Relaxed structures: SrAgCu

In SrAgCu, one Cu atom in 10 was replaced by Mn, Pd or Pt. All runs used one cell of 30 atoms, in which the atoms and the lattice relaxed.

SrAgCu (I-4m2), relaxed in PBEsol:
{"group": "I-4m2", "cell": {"a": 4.27, "c": 15.699}, "sites": [["Ag", "4f", 0, 0.5, 0.1633], ["Cu", "4e", 0, 0, 0.0754], ["Sr", "2b", 0, 0, 0.5], ["Sr", "2d", 0, 0.5, 0.75]]}

SrAgCu (I-4m2), relaxed in HSE06:
{"group": "I-4m2", "cell": {"a": 4.37, "c": 16.177}, "sites": [["Ag", "4f", 0, 0.5, 0.6639], ["Cu", "4e", 0, 0, 0.4245], ["Sr", "2a", 0, 0, 0], ["Sr", "2c", 0, 0.5, 0.25]]}

Mn substituting for Cu in SrAgCu (I-4m2), 1 in 10, spin-polarized, relaxed in r2SCAN:
30
Lattice="4.3478 8.7209 0 8.6968 -4.3611 0 2.1745 -6.541 -7.9083" pbc="T T T"
Sr 10.831 -6.6 -7.877
Sr 2.215 -6.483 -7.877
Sr 6.573 -2.249 -7.879
Sr 10.82 -2.113 -7.879
Cu 8.688 -8.723 -6.691
Cu 4.357 -4.359 -6.691
Cu 8.706 -4.383 -6.729
Cu 13.045 -4.361 -6.679
Cu 8.687 0.021 -6.729
Ag 2.174 -4.361 -5.321
Ag 6.54 -4.372 -5.338
Ag 10.868 -4.353 -5.346
Ag 6.526 -0.009 -5.346
Ag 10.853 0.011 -5.338
Sr 8.72 -6.546 -4.002
Sr 8.697 -2.181 -3.962
Sr 8.673 2.184 -4.002
Sr 4.335 -2.177 -3.945
Sr 4.362 2.176 -3.945
Ag 6.528 -4.297 -2.59
Ag 10.865 -0.064 -2.59
Ag 2.16 0.015 -2.582
Ag 6.536 -0.015 -2.582
Ag 6.522 4.36 -2.558
Cu 6.512 -2.17 -1.17
Cu 2.185 2.17 -1.17
Cu 6.598 2.164 -1.209
Mn 10.871 2.18 -1.227
Cu 6.447 6.556 -1.209
Sr 4.348 0 -0.021

Mn substituting for Cu in SrAgCu (I-4m2), 1 in 10, spin-polarized, relaxed in PBEsol:
30
Lattice="4.2897 8.5947 0 8.5785 -4.2969 0 2.1444 -6.4458 -7.836" pbc="T T T"
Sr 10.691 -6.492 -7.812
Sr 2.176 -6.399 -7.812
Sr 6.477 -2.201 -7.813
Sr 10.68 -2.095 -7.813
Cu 8.585 -4.317 -6.664
Cu 8.572 0.021 -6.664
Cu 8.57 -8.598 -6.632
Cu 4.298 -4.293 -6.632
Cu 12.868 -4.297 -6.639
Ag 2.144 -4.297 -5.27
Ag 6.449 -4.306 -5.279
Ag 10.723 -4.29 -5.292
Ag 6.434 -0.007 -5.292
Ag 10.708 0.01 -5.279
Sr 8.595 -6.449 -3.947
Sr 4.279 -2.146 -3.912
Sr 8.579 -2.148 -3.924
Sr 4.3 2.146 -3.912
Sr 8.562 2.153 -3.947
Ag 6.436 -4.254 -2.563
Ag 2.134 0.014 -2.567
Ag 6.445 -0.014 -2.567
Ag 10.721 -0.042 -2.563
Ag 6.434 4.298 -2.545
Cu 6.424 -2.141 -1.167
Cu 2.155 2.141 -1.167
Cu 6.5 2.135 -1.2
Mn 10.723 2.149 -1.205
Cu 6.369 6.461 -1.2
Sr 4.289 0 -0.016

Pd substituting for Cu in SrAgCu (I-4m2), 1 in 10, relaxed in r2SCAN:
30
Lattice="4.3344 8.6957 0 8.6686 -4.3478 0 2.1671 -6.5218 -7.8868" pbc="T T T"
Cu 8.68 -8.685 -6.698
Cu 4.322 -4.358 -6.698
Cu 8.655 -4.345 -6.709
Cu 8.682 -0.003 -6.709
Cu 13.003 -4.348 -6.587
Ag 10.795 -4.359 -5.307
Ag 2.167 -4.348 -5.318
Ag 6.492 -4.338 -5.344
Ag 6.542 0.011 -5.307
Ag 10.845 -0.01 -5.344
Sr 4.327 -2.159 -3.955
Sr 8.669 -2.174 -3.962
Sr 4.341 2.159 -3.955
Sr 8.636 -6.525 -3.893
Sr 8.701 2.177 -3.893
Ag 6.499 -4.259 -2.61
Ag 10.838 -0.089 -2.61
Ag 2.163 -0.009 -2.56
Ag 6.505 0.01 -2.56
Ag 6.501 4.348 -2.571
Cu 6.506 -2.145 -1.182
Cu 2.163 2.146 -1.182
Cu 6.48 2.182 -1.197
Pd 10.836 2.174 -1.17
Cu 6.523 6.514 -1.197
Sr 4.334 0 0
Sr 8.692 0.028 -0.014
Sr 8.693 4.317 -0.019
Sr 12.98 4.32 -0.014
Sr 4.31 4.379 -0.019

Pd substituting for Cu in SrAgCu (I-4m2), 1 in 10, relaxed in PBEsol:
30
Lattice="4.2775 8.5743 0 8.555 -4.2871 0 2.1387 -6.4307 -7.8409" pbc="T T T"
Cu 8.567 -8.564 -6.656
Cu 4.266 -4.297 -6.656
Cu 8.541 -4.284 -6.672
Cu 8.569 -0.003 -6.672
Cu 12.833 -4.287 -6.549
Ag 2.139 -4.287 -5.277
Ag 6.408 -4.277 -5.304
Ag 10.651 -4.3 -5.269
Ag 6.459 0.012 -5.269
Ag 10.702 -0.01 -5.304
Sr 8.523 -6.434 -3.869
Sr 4.271 -2.129 -3.933
Sr 8.555 -2.144 -3.939
Sr 4.284 2.129 -3.933
Sr 8.587 2.147 -3.869
Ag 6.414 -4.201 -2.601
Ag 10.697 -0.086 -2.601
Ag 2.136 -0.006 -2.555
Ag 6.419 0.006 -2.555
Ag 6.416 4.287 -2.564
Cu 6.419 -2.117 -1.173
Cu 2.136 2.117 -1.173
Cu 6.394 2.149 -1.193
Pd 10.694 2.144 -1.163
Cu 6.438 6.425 -1.193
Sr 4.278 0 -0.001
Sr 8.576 0.027 -0.015
Sr 4.255 4.317 -0.019
Sr 8.578 4.257 -0.019
Sr 12.811 4.26 -0.015

Pt substituting for Cu in SrAgCu (I-4m2), 1 in 10, relaxed in r2SCAN:
30
Lattice="4.3239 8.7022 0 8.6493 -4.3519 0 2.1627 -6.527 -7.8875" pbc="T T T"
Sr 6.487 -6.527 -7.88
Cu 8.665 -8.696 -6.707
Cu 4.31 -4.358 -6.707
Cu 8.635 -4.343 -6.71
Cu 8.663 -0.009 -6.71
Cu 12.974 -4.352 -6.596
Ag 2.163 -4.351 -5.319
Ag 10.768 -4.37 -5.299
Ag 6.474 -4.336 -5.349
Ag 6.53 0.018 -5.299
Ag 10.824 -0.017 -5.349
Sr 4.32 -2.158 -3.958
Sr 8.649 -2.176 -3.97
Sr 4.329 2.157 -3.958
Sr 8.6 -6.533 -3.857
Sr 8.699 2.18 -3.857
Ag 6.487 -4.249 -2.615
Ag 10.811 -0.104 -2.615
Ag 2.16 -0.019 -2.557
Ag 6.489 0.018 -2.557
Ag 6.486 4.351 -2.575
Cu 6.495 -2.137 -1.187
Cu 2.154 2.136 -1.187
Cu 6.449 2.19 -1.195
Pt 10.811 2.175 -1.166
Cu 6.524 6.512 -1.195
Sr 8.687 0.046 -0.023
Sr 8.691 4.298 -0.031
Sr 12.935 4.303 -0.023
Sr 4.282 4.404 -0.031

Pt substituting for Cu in SrAgCu (I-4m2), 1 in 10, relaxed in PBEsol:
30
Lattice="4.2673 8.5829 0 8.5361 -4.2922 0 2.1344 -6.4376 -7.842" pbc="T T T"
Sr 6.402 -6.438 -7.835
Cu 8.551 -8.577 -6.664
Cu 4.254 -4.299 -6.664
Cu 8.522 -4.284 -6.674
Cu 8.55 -0.009 -6.674
Cu 12.804 -4.292 -6.558
Ag 2.134 -4.292 -5.279
Ag 6.391 -4.276 -5.308
Ag 10.625 -4.312 -5.263
Ag 6.447 0.019 -5.263
Ag 10.681 -0.017 -5.308
Sr 4.264 -2.128 -3.936
Sr 8.536 -2.146 -3.947
Sr 4.272 2.128 -3.936
Sr 8.49 -6.443 -3.837
Sr 8.582 2.151 -3.837
Ag 6.402 -4.194 -2.605
Ag 10.67 -0.099 -2.605
Ag 2.134 -0.014 -2.552
Ag 6.402 0.013 -2.552
Ag 6.402 4.291 -2.567
Cu 6.408 -2.109 -1.177
Cu 2.128 2.109 -1.177
Pt 10.67 2.145 -1.161
Cu 6.364 2.157 -1.192
Cu 6.439 6.425 -1.192
Sr 8.57 0.044 -0.023
Sr 8.574 4.241 -0.029
Sr 12.77 4.246 -0.023
Sr 4.229 4.341 -0.029

Pt substituting for Cu in SrAgCu (I-4m2), 1 in 10, relaxed in HSE06:
30
Lattice="4.3618 8.7784 0 8.7262 -4.3905 0 2.1822 -6.5844 -8.0676" pbc="T T T"
Sr 6.545 -6.585 -8.057
Cu 8.744 -8.772 -6.861
Cu 4.346 -4.398 -6.861
Cu 8.71 -4.375 -6.86
Cu 8.742 -0.017 -6.86
Cu 13.089 -4.391 -6.763
Ag 6.528 -4.372 -5.45
Ag 10.924 -0.019 -5.45
Ag 2.182 -4.39 -5.424
Ag 10.865 -4.415 -5.403
Ag 6.587 0.023 -5.403
Sr 8.726 -2.196 -4.057
Sr 4.362 -2.178 -4.049
Sr 4.364 2.177 -4.049
Sr 8.67 -6.589 -3.925
Sr 8.782 2.198 -3.925
Ag 6.544 -4.304 -2.681
Ag 10.908 -0.087 -2.681
Ag 6.544 4.389 -2.65
Ag 2.186 -0.019 -2.631
Ag 6.539 0.018 -2.631
Cu 6.556 -2.159 -1.222
Cu 2.17 2.158 -1.222
Cu 6.492 2.211 -1.225
Pt 10.907 2.193 -1.195
Cu 6.596 6.567 -1.225
Sr 8.775 0.066 -0.036
Sr 8.783 4.318 -0.04
Sr 13.039 4.321 -0.036
Sr 4.304 4.46 -0.04
